Relaxed structures: GaAl5As3Sb3

In GaAl5As3Sb3, one Al atom in 20 (site 2 of 5) was replaced by Be, Ti or Sn. All runs used one cell of 48 atoms, in which the atoms and the lattice relaxed.

GaAl5As3Sb3 (Pm), relaxed in r2SCAN+rVV10:
{"group": "Pm", "cell": {"a": 7.237, "b": 4.174, "c": 10.213, "beta": 90.18}, "sites": [["Al", "1a", 0.0182, 0, 0.015], ["Al", "1a", 0.344, 0, 0.6583], ["Al", "1a", 0.6485, 0, 0.334], ["Al", "1b", 0.1839, 0.5, 0.3321], ["Al", "1b", 0.8186, 0.5, 0.676], ["As", "1a", 0.3314, 0, 0.4163], ["As", "1b", 0.175, 0.5, 0.0895], ["As", "1b", 0.4915, 0.5, 0.7425], ["Ga", "1b", 0.4855, 0.5, 0.9856], ["Sb", "1a", 0.0067, 0, 0.7575], ["Sb", "1a", 0.6615, 0, 0.0763], ["Sb", "1b", 0.8352, 0.5, 0.4169]]}

Be substituting for Al (site 2 of 5) in GaAl5As3Sb3 (Pm), 1 in 20, relaxed in r2SCAN:
48
Lattice="-7.271 -8.2838 0.0113 -7.271 8.2838 0.0113 7.287 0 -10.2286" pbc="T T T"
Ga -3.786 -2.071 -10.089
Ga 3.546 -2.071 -10.067
Ga -3.736 2.074 -10.057
Ga 3.535 2.068 -10.068
Sb 0.062 4.147 -7.758
Sb 0.06 -4.134 -7.732
Sb -7.209 -0.005 -7.746
Sb 0.06 -0.008 -7.732
As -3.683 -2.071 -7.589
As 3.576 -2.071 -7.584
As -3.695 2.083 -7.57
As 3.576 2.059 -7.581
Al -1.32 -6.215 -6.904
Al -1.32 2.073 -6.904
Al -1.324 6.213 -6.899
Al -1.322 -2.071 -6.847
Al -4.763 -4.138 -6.717
Al -4.763 -0.004 -6.717
Al 2.499 -0.01 -6.669
Al -4.772 4.151 -6.658
Sb -1.186 2.081 -4.258
As -4.844 -4.15 -4.245
Sb -8.462 -2.071 -4.242
Sb -1.026 -2.071 -4.212
As 2.345 -0.114 -4.21
As -4.844 0.008 -4.245
Sb -8.457 2.061 -4.246
As -4.926 4.255 -4.199
Al -5.905 -6.259 -3.397
Al -2.532 -4.096 -3.429
Al -5.924 -2.071 -3.387
Al -9.893 -0.002 -3.406
Al -2.532 -0.046 -3.429
Al -5.905 2.117 -3.397
Al -2.622 4.144 -3.417
Be -5.901 6.213 -3.373
As -5.985 6.213 -1.055
As -5.996 -6.22 -0.911
As -5.992 -2.071 -0.906
As -5.996 2.078 -0.911
Sb -9.72 -4.137 -0.773
Sb -9.72 -0.004 -0.773
Sb -2.437 0.001 -0.791
Sb -9.708 4.141 -0.78
Al -7.107 4.188 -0.171
Al -7.107 8.238 -0.171
Al -7.133 -4.147 -0.137
Al -7.133 0.005 -0.137

Be substituting for Al (site 2 of 5) in GaAl5As3Sb3 (Pm), 1 in 20, relaxed in PBEsol:
48
Lattice="-7.2493 -8.2594 0.0122 -7.2493 8.2594 0.0122 7.2666 0 -10.2066" pbc="T T T"
Ga -3.778 -2.065 -10.066
Ga 3.539 -2.065 -10.041
Ga -3.725 2.069 -10.028
Ga 3.525 2.061 -10.04
Sb 0.064 -4.12 -7.719
Sb -7.185 -0.006 -7.735
Sb 0.064 -0.01 -7.719
Sb 0.065 4.136 -7.747
As -3.674 -2.065 -7.576
As 3.562 -2.065 -7.568
As -3.687 2.079 -7.551
As 3.562 2.051 -7.563
Al -1.314 -6.197 -6.889
Al -1.314 2.067 -6.889
Al -1.319 6.195 -6.881
Al -1.317 -2.065 -6.826
Al -4.748 -4.126 -6.7
Al -4.748 -0.004 -6.7
Al 2.492 -0.011 -6.648
Al -4.758 4.141 -6.636
As -4.829 -4.14 -4.235
Sb -8.435 -2.065 -4.227
Sb -1 -2.065 -4.195
As 2.322 -0.131 -4.195
As -4.829 0.01 -4.235
Sb -8.429 2.051 -4.235
Sb -1.179 2.078 -4.247
As -4.927 4.26 -4.183
Al -5.883 -6.244 -3.389
Al -2.518 -4.08 -3.422
Al -5.904 -2.065 -3.378
Al -9.869 -0.002 -3.395
Al -2.518 -0.05 -3.422
Al -5.883 2.114 -3.389
Al -2.62 4.132 -3.408
Be -5.883 6.195 -3.365
As -5.962 6.195 -1.073
As -5.975 -6.203 -0.91
As -5.968 -2.065 -0.904
As -5.975 2.073 -0.91
Sb -9.694 -4.125 -0.767
Sb -9.694 -0.004 -0.767
Sb -2.431 0.002 -0.788
Sb -9.68 4.128 -0.776
Al -7.085 4.18 -0.176
Al -7.085 8.209 -0.176
Al -7.113 -4.135 -0.14
Al -7.113 0.005 -0.14

Be substituting for Al (site 2 of 5) in GaAl5As3Sb3 (Pm), 1 in 20, relaxed in r2SCAN+rVV10:
48
Lattice="-7.2486 -8.2573 0.0078 -7.2486 8.2573 0.0078 7.2596 0 -10.1959" pbc="T T T"
Ga -3.782 -2.064 -10.06
Ga 3.529 -2.064 -10.034
Ga -3.731 2.068 -10.027
Ga 3.518 2.061 -10.035
Sb 0.058 -4.121 -7.712
Sb -7.189 -0.005 -7.731
Sb 0.058 -0.008 -7.712
Sb 0.06 4.134 -7.738
As -3.676 -2.064 -7.57
As 3.56 -2.064 -7.561
As 3.56 2.052 -7.558
As -3.688 2.077 -7.55
Al -1.32 -6.195 -6.886
Al -1.32 2.066 -6.886
Al -1.324 6.193 -6.88
Al -1.323 -2.064 -6.828
Al -4.752 -4.125 -6.7
Al -4.752 -0.004 -6.7
Al 2.487 -0.01 -6.648
Al -4.761 4.139 -6.64
As -4.831 -4.137 -4.236
Sb -8.436 -2.064 -4.232
Sb -1.019 -2.064 -4.199
As 2.332 -0.116 -4.197
As -4.831 0.009 -4.236
Sb -8.431 2.053 -4.238
Sb -1.182 2.075 -4.245
As -4.916 4.245 -4.189
Al -5.887 -6.239 -3.39
Al -2.526 -4.082 -3.419
Al -5.906 -2.064 -3.381
Al -9.867 -0.003 -3.398
Al -2.526 -0.047 -3.419
Al -5.887 2.111 -3.39
Al -2.619 4.131 -3.406
Be -5.884 6.193 -3.366
As -5.963 6.193 -1.058
As -5.975 -6.2 -0.912
As -5.97 -2.064 -0.907
As -5.975 2.071 -0.912
Sb -9.691 -4.124 -0.773
Sb -9.691 -0.005 -0.773
Sb -2.431 0.001 -0.788
Sb -9.679 4.128 -0.781
Al -7.085 4.175 -0.177
Al -7.085 8.211 -0.177
Al -7.111 -4.134 -0.143
Al -7.111 0.005 -0.143

Ti substituting for Al (site 2 of 5) in GaAl5As3Sb3 (Pm), 1 in 20, spin-polarized, relaxed in r2SCAN:
48
Lattice="-7.2492 -8.4048 -0.0223 -7.2492 8.4048 -0.0223 7.2178 0 -10.2406" pbc="T T T"
Ga -3.754 -2.101 -10.088
Ga 3.487 -2.101 -10.104
Ga -3.753 2.098 -10.145
Ga 3.497 2.105 -10.123
Sb 0.018 -4.203 -7.774
Sb -7.231 0.004 -7.787
Sb 0.018 0.001 -7.774
Sb 0.019 4.199 -7.764
As -3.698 -2.101 -7.61
As 3.533 -2.101 -7.605
As -3.705 2.09 -7.65
As 3.544 2.113 -7.627
Al -1.338 -6.301 -6.937
Al -1.33 -2.101 -6.931
Al -1.338 2.098 -6.937
Al -1.34 6.304 -6.944
Al -4.777 -4.199 -6.77
Al -4.777 -0.003 -6.77
Al 2.475 0.021 -6.77
Al -4.774 4.181 -6.792
As -4.861 -4.175 -4.288
Sb -8.486 -2.101 -4.309
Sb -1.177 -2.101 -4.284
As -4.861 -0.028 -4.288
As 2.374 0.095 -4.291
Sb -8.47 2.104 -4.302
Sb -1.22 2.099 -4.279
As -4.875 4.108 -4.314
Al -9.825 0.009 -3.461
Al -5.937 -6.249 -3.423
Al -2.558 -4.188 -3.436
Al -5.947 -2.101 -3.422
Al -2.558 -0.015 -3.436
Al -5.937 2.046 -3.423
Al -2.576 4.193 -3.439
Ti -5.827 6.304 -3.429
As -5.987 -6.3 -0.935
As -5.991 -2.101 -0.933
As -5.987 2.098 -0.935
As -5.96 6.304 -0.888
Sb -9.706 -4.193 -0.819
Sb -9.706 -0.009 -0.819
Sb -2.452 -0.005 -0.794
Sb -9.702 4.208 -0.816
Al -7.121 -4.204 -0.172
Al -14.364 0.002 -0.186
Al -7.121 0.001 -0.172
Al -7.114 4.201 -0.164

Ti substituting for Al (site 2 of 5) in GaAl5As3Sb3 (Pm), 1 in 20, spin-polarized, relaxed in PBEsol:
48
Lattice="-7.2264 -8.383 -0.0234 -7.2264 8.383 -0.0234 7.1933 0 -10.2103" pbc="T T T"
Ga 3.474 -2.096 -10.071
Ga -3.742 2.091 -10.115
Ga 3.485 2.101 -10.092
Ga -3.744 -2.096 -10.047
Sb 0.019 -4.193 -7.756
Sb -7.203 0.003 -7.774
Sb 0.019 0.001 -7.756
Sb 0.023 4.189 -7.751
As -3.682 -2.096 -7.576
As 3.521 -2.096 -7.585
As -3.695 2.085 -7.631
As 3.531 2.106 -7.607
Al -1.333 -6.286 -6.919
Al -1.316 -2.096 -6.897
Al -1.333 2.095 -6.919
Al -1.333 6.287 -6.929
Al -4.76 -4.19 -6.752
Al -4.76 -0.001 -6.752
Al 2.467 0.019 -6.752
Al -4.759 4.173 -6.776
As -4.849 -4.164 -4.279
Sb -8.46 -2.096 -4.3
As -4.849 -0.028 -4.279
As 2.341 0.072 -4.279
Sb -8.448 2.093 -4.289
Sb -1.221 2.098 -4.265
As -4.886 4.119 -4.303
Sb -1.136 -2.096 -4.246
Al -9.81 0.002 -3.452
Al -5.92 -6.234 -3.415
Al -2.549 -4.174 -3.426
Al -5.931 -2.096 -3.413
Al -2.549 -0.018 -3.426
Al -5.92 2.042 -3.415
Al -2.583 4.189 -3.429
Ti -5.801 6.287 -3.405
As -5.963 -6.284 -0.933
As -5.968 -2.096 -0.93
As -5.963 2.092 -0.933
As -5.937 6.287 -0.902
Sb -9.679 -4.179 -0.816
Sb -9.679 -0.013 -0.816
Sb -2.448 -0.005 -0.79
Sb -9.674 4.197 -0.814
Al -7.1 -4.192 -0.18
Al -14.319 0.002 -0.2
Al -7.1 0.001 -0.18
Al -7.093 4.19 -0.177

Ti substituting for Al (site 2 of 5) in GaAl5As3Sb3 (Pm), 1 in 20, spin-polarized, relaxed in r2SCAN+rVV10:
48
Lattice="-7.2251 -8.3806 -0.0234 -7.2251 8.3806 -0.0234 7.1922 0 -10.2077" pbc="T T T"
Ga -3.744 -2.095 -10.052
Ga 3.472 -2.095 -10.068
Ga -3.743 2.091 -10.112
Ga 3.482 2.099 -10.088
Sb 0.018 -4.191 -7.753
Sb -7.206 0.004 -7.767
Sb 0.018 0.001 -7.753
Sb 0.019 4.187 -7.743
As -3.687 -2.095 -7.583
As 3.518 -2.095 -7.58
As -3.696 2.083 -7.627
As 3.529 2.107 -7.604
Al -1.336 -6.283 -6.917
Al -1.325 -2.095 -6.908
Al -1.336 2.092 -6.917
Al -1.337 6.285 -6.925
Al -4.759 4.169 -6.773
Al -4.762 -4.187 -6.75
Al -4.762 -0.003 -6.75
Al 2.466 0.021 -6.75
As -4.846 -4.161 -4.277
Sb -8.459 -2.095 -4.297
Sb -1.165 -2.095 -4.267
As -4.846 -0.029 -4.277
As 2.361 0.097 -4.28
Sb -8.443 2.097 -4.289
Sb -1.217 2.093 -4.265
As -4.864 4.093 -4.303
Al -9.797 0.008 -3.45
Al -5.918 -6.228 -3.414
Al -2.55 -4.174 -3.424
Al -5.928 -2.095 -3.413
Al -2.55 -0.017 -3.424
Al -5.918 2.037 -3.414
Al -2.572 4.182 -3.427
Ti -5.8 6.285 -3.42
As -5.965 -6.282 -0.933
As -5.969 -2.095 -0.932
As -5.965 2.092 -0.933
As -5.937 6.285 -0.888
Sb -9.676 -4.18 -0.815
Sb -9.676 -0.01 -0.815
Sb -2.446 -0.006 -0.788
Sb -9.671 4.196 -0.812
Al -7.096 -4.192 -0.177
Al -14.315 0.001 -0.193
Al -7.096 0.001 -0.177
Al -7.089 4.189 -0.17

Sn substituting for Al (site 2 of 5) in GaAl5As3Sb3 (Pm), 1 in 20, relaxed in r2SCAN:
48
Lattice="-7.2796 -8.4354 -0.0222 -7.2796 8.4354 -0.0222 7.2482 0 -10.2575" pbc="T T T"
Ga -3.777 2.099 -10.155
Ga -3.757 -2.109 -10.122
Ga 3.491 -2.109 -10.116
Ga 3.502 2.119 -10.133
Sb 0.026 -4.222 -7.789
Sb -7.259 0.007 -7.789
Sb 0.026 0.004 -7.789
Sb 0.021 4.211 -7.767
As -3.714 -6.31 -7.66
As -3.714 2.092 -7.66
As -3.723 -2.109 -7.634
As 3.557 -2.109 -7.612
Al -1.341 -2.109 -6.995
Al -1.34 6.327 -6.957
Al -1.342 -6.321 -6.95
Al -1.342 2.103 -6.95
Al -4.793 -4.219 -6.776
Al -4.793 0.001 -6.776
Al 2.499 0.026 -6.798
Al -4.781 4.192 -6.82
As -4.888 -4.198 -4.291
Sb -8.495 -2.109 -4.321
Sb -1.374 -2.109 -4.341
As -4.888 -0.019 -4.291
As 2.484 0.169 -4.323
Sb -8.48 2.124 -4.314
Sb -1.2 2.094 -4.292
As -4.796 4.049 -4.345
Al -9.799 0.015 -3.462
Sn -5.952 6.327 -3.465
Al -5.959 -6.271 -3.426
Al -2.597 -4.254 -3.418
Al -5.955 -2.109 -3.43
Al -2.597 0.036 -3.418
Al -5.959 2.054 -3.426
Al -2.519 4.203 -3.44
As -6.015 -6.319 -0.936
As -6.018 -2.109 -0.936
As -6.015 2.102 -0.936
Sb -9.745 -4.213 -0.819
Sb -9.745 -0.005 -0.819
Sb -2.473 -0.002 -0.779
Sb -9.753 4.219 -0.801
As -6.034 6.327 -0.79
Al -7.168 -8.399 -0.153
Al -7.151 -4.212 -0.182
Al -7.151 -0.005 -0.182
Al -7.168 4.181 -0.153

Sn substituting for Al (site 2 of 5) in GaAl5As3Sb3 (Pm), 1 in 20, relaxed in PBEsol:
48
Lattice="-7.2618 -8.4191 -0.0251 -7.2618 8.4191 -0.0251 7.2264 0 -10.2281" pbc="T T T"
Ga -3.752 -2.105 -10.097
Ga 3.475 -2.105 -10.086
Ga -3.773 2.096 -10.126
Ga 3.488 2.114 -10.101
Sb 0.024 -4.216 -7.772
Sb -7.239 0.005 -7.777
Sb 0.024 0.006 -7.772
Sb 0.023 4.205 -7.752
As -3.711 -6.3 -7.64
As -3.721 -2.105 -7.617
As 3.543 -2.105 -7.593
As -3.711 2.091 -7.64
Al -1.339 -2.105 -6.983
Al -1.341 -6.312 -6.935
Al -1.341 2.102 -6.935
Al -1.337 6.314 -6.943
Al -4.782 -4.212 -6.76
Al -4.782 0.002 -6.76
Al 2.488 0.021 -6.779
Al -4.774 4.189 -6.804
As -4.878 -4.193 -4.282
Sb -8.467 -2.105 -4.315
Sb -1.376 -2.105 -4.331
As -4.878 -0.017 -4.282
As 2.472 0.156 -4.306
Sb -8.46 2.116 -4.308
Sb -1.198 2.093 -4.283
As -4.79 4.054 -4.331
Al -9.773 0.009 -3.452
Sn -5.949 6.314 -3.459
Al -5.947 -6.262 -3.418
Al -2.591 -4.251 -3.405
Al -5.936 -2.105 -3.423
Al -2.591 0.041 -3.405
Al -5.947 2.052 -3.418
Al -2.511 4.201 -3.427
As -5.996 -6.306 -0.934
As -6 -2.105 -0.935
As -5.996 2.096 -0.934
Sb -9.723 -4.205 -0.815
Sb -9.723 -0.004 -0.815
Sb -2.47 -0.002 -0.772
Sb -9.732 4.212 -0.797
As -6.019 6.314 -0.794
Al -7.152 -8.38 -0.164
Al -7.134 -4.204 -0.19
Al -7.134 -0.006 -0.19
Al -7.152 4.171 -0.164

Sn substituting for Al (site 2 of 5) in GaAl5As3Sb3 (Pm), 1 in 20, relaxed in r2SCAN+rVV10:
48
Lattice="-7.2543 -8.4105 -0.0247 -7.2543 8.4105 -0.0247 7.2195 0 -10.2221" pbc="T T T"
Ga -3.749 -2.103 -10.087
Ga 3.473 -2.103 -10.078
Ga -3.769 2.093 -10.121
Ga 3.485 2.113 -10.096
Sb 0.024 -4.21 -7.765
Sb -7.235 0.007 -7.769
Sb 0.024 0.004 -7.765
Sb 0.02 4.199 -7.744
As -3.706 -6.291 -7.636
As -3.715 -2.103 -7.61
As 3.539 -2.103 -7.585
As -3.706 2.086 -7.636
Al -1.339 -2.103 -6.975
Al -1.341 -6.303 -6.929
Al -1.341 2.098 -6.929
Al -1.338 6.308 -6.937
Al -4.778 -4.206 -6.755
Al -4.778 0.001 -6.755
Al 2.487 0.025 -6.775
Al -4.767 4.18 -6.8
As -4.873 -4.186 -4.279
Sb -8.465 -2.103 -4.31
Sb -1.367 -2.103 -4.327
As -4.873 -0.02 -4.279
As 2.473 0.169 -4.308
Sb -8.45 2.117 -4.303
Sb -1.196 2.088 -4.279
As -4.782 4.036 -4.333
Al -9.766 0.014 -3.452
Sn -5.93 6.308 -3.459
Al -5.939 -6.252 -3.417
Al -2.589 -4.241 -3.405
Al -5.934 -2.103 -3.422
Al -2.589 0.036 -3.405
Al -5.939 2.047 -3.417
Al -2.512 4.192 -3.428
As -5.992 -6.3 -0.936
As -5.996 -2.103 -0.936
As -5.992 2.095 -0.936
Sb -9.713 -4.2 -0.816
Sb -9.713 -0.005 -0.816
Sb -2.466 -0.002 -0.773
Sb -9.721 4.207 -0.798
As -6.012 6.308 -0.793
Al -7.142 -8.374 -0.159
Al -7.125 -4.2 -0.186
Al -7.125 -0.005 -0.186
Al -7.142 4.169 -0.159
